C5P4 (R3c)

This crystal was derived from C5N4 (R3c) by replacing N by P.

How was it computed?
Structure relaxed by r2SCAN+D3(BJ) in the program VASP. Relaxed separately: the hybrid HSE06+D3(BJ) (VASP).

Computing times, on virtual CPUs of a shared Intel Xeon server
Method | k-points | One run
r2SCAN+D3(BJ) (VASP) | 3×3×3 | 2.2 min on 2 CPUs
HSE06+D3(BJ) (VASP) | 2×2×2 | 96 s on 8 CPUs
One run is the wall time to compute the 18-atom cell from scratch, at fixed geometry with those k-points, plus any analysis of its bands, orbitals and charges, which differs between methods. Semilocal runs correct the energies, forces and stresses of HSE06+D3(BJ) (VASP) for a coarse k-mesh, and a single run's time leaves them out.

The formation energy's elemental references include diamond-cubic C and orthorhombic P. HSE06+D3(BJ) (VASP): In tests on layered crystals, this functional made a layer's own lattice about 1% too small, and put the layers about 3% too close. The HSE06+D3(BJ) k-mesh is coarse, which can put its gap about 0.05 eV off.

Where are the atoms?
The crystal is trigonal (R3c). Its primitive cell in fractional coordinates:
a, b, c = 7.298, 7.298, 7.298 Å; α, β, γ = 85.73°, 85.73°, 85.73°
C 0.0176 0.0176 0.0176
C 0.5176 0.5176 0.5176
C 0.1269 0.1269 0.1269
C 0.6269 0.6269 0.6269
C 0.1575 0.3063 0.024
C 0.024 0.1575 0.3063
C 0.3063 0.024 0.1575
C 0.524 0.8063 0.6575
C 0.8063 0.6575 0.524
C 0.6575 0.524 0.8063
P 0.4039 0.4039 0.4039
P 0.9039 0.9039 0.9039
P 0.9158 0.1934 0.491
P 0.491 0.9158 0.1934
P 0.1934 0.491 0.9158
P 0.991 0.6934 0.4158
P 0.6934 0.4158 0.991
P 0.4158 0.991 0.6934

What does the calculation predict?
Property | r2SCAN+D3(BJ) | HSE06+D3(BJ)
Band gap (eV) | 2.81 | 3.43
Formation energy (eV/atom) | 1.149 | 1.281
Volume per atom (Å³) | 21.42 | 20.38
Bulk modulus (GPa) | 7 | n/a

In r2SCAN+D3(BJ) the gap is nearly direct; the valence edge is mainly C p and P p; the conduction edge is mainly C p and P p. BEEF-vdW in the program VASP disagrees on the volume per atom, giving 27.62 Å³. PBEsol+D3(BJ) in the program GPAW disagrees on the volume per atom, giving 16.36 Å³.

What is known of its stability?
At 0 K, rev-vdW-DF2 in the program VASP finds no imaginary vibration at the zone centre. In r2SCAN+D3(BJ) it is unstable against its elements.